Crystal record: Co5Ge3 (Cmmm)

The starting structure is a calculated one from the Alexandria database (agm005535049).

Method
GPAW relaxed the cell in PBEsol, with GPAW's PBE PAW data sets, plane waves to 650 eV, Gaussian smearing of 0.1 eV. That geometry also served for r2SCAN (VASP) and GAM (VASP). A copy was also relaxed with the machine-learned potential PET-OMat-S.

Computing times, on virtual CPUs of a shared Intel Xeon server
Method | k-points | One run
PBEsol (GPAW) | 7×7×9 | 2.7 min on 8 CPUs
GAM (VASP) | 7×7×9 | not given
r2SCAN (VASP) | 7×7×9 | not given
PET-OMat-S | n/a | under 1 s on 1 CPU
PBEsol+DMFT (w2dynamics) | 12×8×8 | not given
One run is the wall time to compute the 8-atom cell from scratch, at fixed geometry with those k-points, plus any analysis of its bands, orbitals and charges, which differs between methods. DMFT's k-points and times are for primitive cells, which can have fewer atoms, and one run covers its bands and all the iterations of its loop.

GAM is a nonseparable gradient functional of the Minnesota family, made for molecules, including those with transition metals. The density of states is a broadened average over interpolated bands, and can be 20% or more from the value at the Fermi level itself. The spins were started parallel, and another order may lie lower.

Structure
The crystal is orthorhombic (Cmmm). Its primitive cell in extended XYZ format, in Å:
8
Lattice="0 3.2433 -3.7589 0 3.2433 3.7589 3.6956 0 0" pbc="T T T"
Co 0 0 0
Co 0 1.622 1.879
Co 0 1.622 -1.879
Co 1.848 1.86 0
Co 1.848 4.627 0
Ge 0 3.243 0
Ge 1.848 3.243 -2.198
Ge 1.848 3.243 2.198

Properties
Formation energy (eV/atom): PBEsol gives −0.213, PET-OMat-S gives −0.133
Spin moment per atom (μB): PBEsol gives 0.09, r2SCAN gives 0.22, GAM gives 0.18
Volume per atom (Å³): PBEsol gives 11.26, PET-OMat-S gives 11.70
Bulk modulus (GPa): PET-OMat-S gives 181
Density of states at E_F (states/eV per atom): PBEsol gives 0.64, r2SCAN gives 0.52, GAM gives 0.76

It has no band gap in PBEsol, and the states at the Fermi level are mainly Co d. Dynamical mean-field theory (PBEsol+DMFT in w2dynamics; U = 7.3 eV and J = 0.88 eV on Co d) describes the paramagnet at 600 K. Such results depend on U and J. The paramagnet is a Fermi liquid. It has a mass enhancement of 1.6 and no large unscreened d moment.

Stability
At 0 K, PET-OMat-S finds no imaginary vibration in a supercell of 64 atoms.